Relaxed structures: NiClBr

In a sheet of NiClBr, every Ni atom was replaced by Fe, Co or Cu. Each began in the structure of NiClBr, and the atoms and the in-plane lattice relaxed within its symmetry.

A sheet of NiClBr, spin-polarized, relaxed in PBEsol (VASP):
3
Lattice="3.513 0 0 -1.7565 3.0423 0 0 0 15.717" pbc="T T F"
Cl 0 2.028 6.526
Ni 0 0 7.769
Br 1.756 1.014 9.197

A sheet of FeClBr, spin-polarized, relaxed in PBEsol (VASP):
3
Lattice="3.5333 0 0 -1.7666 3.0599 0 0 0 15.7497" pbc="T T F"
Cl 0 2.04 6.434
Fe 0 0 7.774
Br 1.767 1.02 9.321

A sheet of CoClBr, spin-polarized, relaxed in PBEsol (VASP):
3
Lattice="3.5226 0 0 -1.7613 3.0506 0 0 0 15.7408" pbc="T T F"
Cl 0 2.034 6.498
Co 0 0 7.767
Br 1.761 1.017 9.252

A sheet of CuClBr, spin-polarized, unstable to distortion according to a learned potential, relaxed in PBEsol (VASP):
3
Lattice="3.5363 0 0 -1.7682 3.0625 0 0 0 15.7674" pbc="T T F"
Cl 0 2.042 6.515
Cu 0 0 7.76
Br 1.768 1.021 9.28

A sheet of CuClBr, held on the lattice of NiClBr, spin-polarized, relaxed in PBEsol (VASP):
3
Lattice="3.5128 0 0 -1.7564 3.0422 0 0 0 15.717" pbc="T T F"
Cl 0 2.028 6.483
Cu 0 0 7.739
Br 1.756 1.014 9.269
